La7YHf6 (Amm2)

La7YHf6 was modelled from Y4Sc3 (I4/mmm) by replacing Sc by Hf, then replacing 87.5% of the Y by La in an ordered pattern.

The geometry is from r2SCAN (our DFT code, 500 eV cutoff) under symmetry constraints. Values from the hybrid HSE06 (our DFT code), PBEsol (our DFT code) and the machine-learned potential PET-OMAD-S follow a separate relaxation.

Computing times, on virtual CPUs of a shared AMD EPYC server
Method | k-points | One run
r2SCAN (our DFT code) | 7×7×7 | 3 min on 4 CPUs
PBEsol (our DFT code) | 7×7×7 | 2 min on 4 CPUs
r2SCAN+SOC (our DFT code) | 7×7×7 | 3.3 min on 12 CPUs
MS0 (VASP) | 7×7×7 | not given
HSE06 (our DFT code) | 7×7×7 | 3 min on 16 CPUs
PET-OMAD-S | n/a | under 1 s on 1 CPU
One run is the wall time to compute the 14-atom cell from scratch, at fixed geometry with those k-points, plus any analysis of its bands, orbitals and charges, which differs between methods.

HSE06 tends to make a metal's bands too wide and its moments too large, so a GGA is often nearer to measurement. The density of states is a broadened average over interpolated bands, and can be 20% or more from the value at the Fermi level itself.

Method | Formation energy (eV/atom) | Volume per atom (Å³) | Density of states within 0.4 eV of E_F (states/eV per atom)
r2SCAN | 0.168 | 29.67 | 1.24
HSE06 | 0.184 | 30.39 | 1.01
PBEsol | 0.148 | 27.65 | 1.34
PET-OMAD-S | 0.129 | 27.52 | n/a

It has no band gap in r2SCAN, and the states at the Fermi level are mainly La d and Hf d. It has none in HSE06 either.

At 0 K, PET-OMAD-S finds a vibration that is very soft or unstable. In r2SCAN it is unstable against its elements.

The crystal is orthorhombic (Amm2). Its primitive cell in fractional coordinates:
a, b, c = 4.712, 4.711, 18.862 Å; α, β, γ = 82.83°, 90°, 90°
Hf 0 0.9975 0.0051
Hf 0.5 0.4975 0.0051
Hf 0 0.7243 0.5515
Hf 0.5 0.2243 0.5514
Hf 0.5 0.7773 0.4455
Hf 0 0.2775 0.4451
La 0 0.8496 0.3007
La 0.5 0.3493 0.3014
La 0.5 0.6525 0.695
La 0 0.1521 0.6958
La 0 0.5673 0.8653
La 0.5 0.0623 0.8754
La 0.5 0.9352 0.1296
Y 0 0.4334 0.1331